Relaxed structures: LiAuO

Films of LiAuO with (100) faces were cut to different thicknesses. Each has the bulk's composition, and bare surfaces. Indices refer to the conventional cell of the ordered crystal (I4/mmm). The in-plane lattice was held at the bulk's, and all atoms relaxed.

The (100) surface of LiAuO (I4/mmm), 4.6 Å film, relaxed in PBE (VASP):
12
Lattice="9.1817 0 0 0 3.9393 0 0 0 16.2965" pbc="T T F"
Au 1.284 2.954 6.702
Au 7.897 2.954 6.702
Li 4.591 2.954 7.027
O 4.591 0.985 7.395
Li 2.852 0.985 8.148
Li 6.33 0.985 8.148
O 2.86 2.954 8.148
O 6.322 2.954 8.148
O 4.591 0.985 8.902
Li 4.591 2.954 9.269
Au 1.284 2.954 9.594
Au 7.897 2.954 9.594

The (100) surface of LiAuO (I4/mmm), 9.2 Å film, relaxed in PBE (VASP):
24
Lattice="9.1817 0 0 0 3.9393 0 0 0 20.8918" pbc="T T F"
Li 4.591 2.954 6.391
O 4.591 0.985 6.519
Au 1.269 2.954 6.921
Au 7.912 2.954 6.921
Li 3.307 0.985 7.846
Li 5.875 0.985 7.846
O 3.032 2.954 8.195
O 6.15 2.954 8.195
Li 4.591 2.954 9.339
Au 1.591 2.954 9.654
Au 7.591 2.954 9.654
O 4.591 0.985 9.939
O 0 2.954 10.953
Au 3 0.985 11.238
Au 6.182 0.985 11.238
Li 0 0.985 11.553
O 1.559 0.985 12.696
O 7.623 0.985 12.696
Li 1.284 2.954 13.046
Li 7.897 2.954 13.046
Au 3.322 0.985 13.97
Au 5.86 0.985 13.97
O 0 2.954 14.373
Li 0 0.985 14.5

The (100) surface of LiAuO (I4/mmm), 13.8 Å film, relaxed in PBE (VASP):
36
Lattice="9.1817 0 0 0 3.9393 0 0 0 25.487" pbc="T T F"
Li 4.591 2.954 6.334
O 4.591 0.985 6.517
Au 1.272 2.954 6.894
Au 7.909 2.954 6.894
Li 3.283 0.985 7.817
Li 5.898 0.985 7.817
O 2.995 2.954 8.206
O 6.187 2.954 8.206
Li 4.591 2.954 9.303
Au 1.568 2.954 9.676
Au 7.614 2.954 9.676
O 4.591 0.985 9.931
O 0 2.954 11.078
Au 3.061 0.985 11.263
Au 6.121 0.985 11.263
Li 0 0.985 11.389
O 1.594 0.985 12.743
O 7.588 0.985 12.743
Li 1.299 2.954 12.743
Li 7.883 2.954 12.743
Li 0 0.985 14.098
Au 3.061 0.985 14.224
Au 6.121 0.985 14.224
O 0 2.954 14.409
O 4.591 0.985 15.556
Au 1.568 2.954 15.811
Au 7.614 2.954 15.811
Li 4.591 2.954 16.184
O 2.995 2.954 17.281
O 6.187 2.954 17.281
Li 3.283 0.985 17.67
Li 5.898 0.985 17.67
Au 1.272 2.954 18.593
Au 7.909 2.954 18.593
O 4.591 0.985 18.97
Li 4.591 2.954 19.153
